Relaxed structures: Mg3Zn4O7

The amount of N in Mg3Zn4O7 was varied, by putting it in place of one O atom (site 1 of 7) in cells of 28 and 14 atoms. In each cell the atoms and the lattice relaxed.

Mg3Zn4O7 (Cm), relaxed in r2SCAN (VASP):
{"group": "Cm", "cell": {"a": 13.987, "b": 3.231, "c": 7.896, "beta": 111.93}, "sites": [["Mg", "2a", 0.0699, 0.5, 0.7114], ["Mg", "2a", 0.1429, 0, 0.4271], ["Mg", "2a", 0.4988, 0.5, 0.9985], ["O", "2a", 0.0017, 0, 0.7518], ["O", "2a", 0.0734, 0.5, 0.4654], ["O", "2a", 0.1412, 0, 0.1779], ["O", "2a", 0.2125, 0.5, 0.8909], ["O", "2a", 0.2849, 0, 0.6068], ["O", "2a", 0.3574, 0.5, 0.3221], ["O", "2a", 0.4298, 0, 0.0354], ["Zn", "2a", 0.2139, 0.5, 0.1425], ["Zn", "2a", 0.286, 0, 0.8596], ["Zn", "2a", 0.3581, 0.5, 0.5744], ["Zn", "2a", 0.4295, 0, 0.2861]]}

Mg3Zn4O7 (Cm), relaxed in LDA (SIESTA):
{"group": "Cm", "cell": {"a": 13.833, "b": 3.215, "c": 7.845, "beta": 111.81}, "sites": [["Mg", "2a", 0.0697, 0.5, 0.711], ["Mg", "2a", 0.1433, 0, 0.4258], ["Mg", "2a", 0.4982, 0.5, 0.9995], ["O", "2a", 0.0009, 0, 0.7519], ["O", "2a", 0.0728, 0.5, 0.4638], ["O", "2a", 0.1426, 0, 0.1761], ["O", "2a", 0.2135, 0.5, 0.8907], ["O", "2a", 0.2859, 0, 0.6083], ["O", "2a", 0.3571, 0.5, 0.3234], ["O", "2a", 0.4288, 0, 0.0379], ["Zn", "2a", 0.2145, 0.5, 0.1408], ["Zn", "2a", 0.286, 0, 0.859], ["Zn", "2a", 0.3579, 0.5, 0.5744], ["Zn", "2a", 0.4287, 0, 0.2873]]}

N substituting for O (site 1 of 7) in Mg3Zn4O7 (Cm), 7.14% N, spin-polarized, relaxed in PBEsol (VASP):
28
Lattice="0.0083 -6.4483 0.0016 7.0242 -1.6211 -0.0029 4.0599 1.605 7.3638" pbc="T T T"
N 5.85 -6.473 0.293
O 5.927 -3.237 0.267
Zn 2.616 -4.843 1.04
Zn 2.625 -1.618 1.047
O 1.494 -3.224 1.303
O 1.498 -0.014 1.315
Zn 5.195 -6.45 2.091
Zn 5.186 -3.233 2.107
O 4.056 -4.835 2.403
O 4.063 -1.621 2.404
Mg 7.766 -4.849 3.124
Mg 7.773 -1.617 3.135
O 6.678 -6.46 3.429
O 6.675 -3.232 3.406
Zn 3.319 -4.829 4.25
Zn 3.313 -1.619 4.245
O 9.208 -4.845 4.463
O 9.224 -1.623 4.48
Mg 5.893 -3.231 5.212
Mg 5.899 -0.008 5.22
O 4.822 -4.849 5.524
O 4.812 -1.617 5.523
Zn 8.496 -1.623 6.329
Zn 8.517 -4.837 6.356
O 7.351 -3.225 6.542
O 7.361 -0.013 6.552
Mg 4.09 -1.614 7.346
Mg 4.1 1.59 7.353

N substituting for O (site 1 of 7) in Mg3Zn4O7 (Cm), 7.14% N, spin-polarized, relaxed in LDA (SIESTA):
28
Lattice="0.0026 -6.411 0.0045 6.9275 -1.6056 0.011 4.0201 1.596 7.3335" pbc="T T T"
N 5.749 -6.414 0.316
O 5.829 -3.21 0.289
Zn 2.59 -4.815 1.033
Zn 2.603 -1.602 1.04
O 1.493 -3.203 1.289
O 1.489 -0.009 1.302
Zn 5.121 -6.415 2.116
Zn 5.104 -3.212 2.112
O 3.998 -4.809 2.405
O 4.005 -1.611 2.407
Mg 7.668 -4.817 3.111
Mg 7.679 -1.606 3.13
O 6.588 -6.418 3.428
O 6.584 -3.21 3.394
Zn 3.276 -4.806 4.235
Zn 3.274 -1.612 4.232
O 9.089 -4.815 4.455
O 9.108 -1.61 4.481
Mg 5.823 -3.211 5.198
Mg 5.829 -0.004 5.212
O 4.751 -4.816 5.512
O 4.751 -1.605 5.505
Zn 8.416 -4.81 6.317
Zn 8.393 -1.611 6.313
O 7.274 -3.207 6.523
O 7.282 -0.01 6.532
Mg 4.04 -1.599 7.324
Mg 4.04 1.585 7.332

N substituting for O (site 1 of 7) in Mg3Zn4O7 (Cm), 14.3% N, relaxed in PBEsol (VASP):
14
Lattice="0 -3.1848 0 -7.119 1.5924 0.0274 3.0263 0 -7.3795" pbc="T T T"
N 1.83 -1.592 -7.082
Zn -1.412 0 -6.316
O -2.551 -1.592 -6.04
Zn 1.151 -1.592 -5.288
O 0.005 0 -4.928
Mg -3.353 -1.592 -4.233
O -4.467 0 -3.941
Zn -0.766 0 -3.098
O -1.911 -1.592 -2.878
Mg -5.255 0 -2.154
O -6.353 -1.592 -1.837
Zn -2.614 -1.592 -0.986
O -3.804 0 -0.815
Mg -7.025 -1.592 0.003

N substituting for O (site 1 of 7) in Mg3Zn4O7 (Cm), 14.3% N, relaxed in r2SCAN (VASP):
14
Lattice="0 -3.1772 0 -7.1344 1.5886 0.0248 3.0302 0 -7.367" pbc="T T T"
N 1.836 -1.589 -7.08
Zn -1.417 0 -6.303
O -2.569 -1.589 -6.026
Zn 1.156 -1.589 -5.275
O 0.006 0 -4.924
Mg -3.365 -1.589 -4.222
O -4.478 0 -3.93
Zn -0.765 0 -3.094
O -1.919 -1.589 -2.883
Mg -5.266 0 -2.148
O -6.363 -1.589 -1.834
Zn -2.626 -1.589 -0.996
O -3.82 0 -0.818
Mg -7.033 -1.589 0.002

N substituting for O (site 1 of 7) in Mg3Zn4O7 (Cm), 14.3% N, relaxed in LDA (SIESTA):
14
Lattice="0 -3.1518 0 -7.0729 1.5759 0.0303 3.0099 0 -7.3284" pbc="T T T"
N 1.809 -1.576 -7.025
Zn -1.385 0 -6.275
O -2.516 -1.576 -6.002
Zn 1.136 -1.576 -5.234
O 0.002 0 -4.885
Mg -3.321 -1.576 -4.209
O -4.438 0 -3.918
Zn -0.764 0 -3.074
O -1.898 -1.576 -2.852
Mg -5.217 0 -2.139
O 0.755 0 -1.855
Zn -2.603 -1.576 -0.99
O -3.776 0 -0.808
Mg -6.977 -1.576 0.009
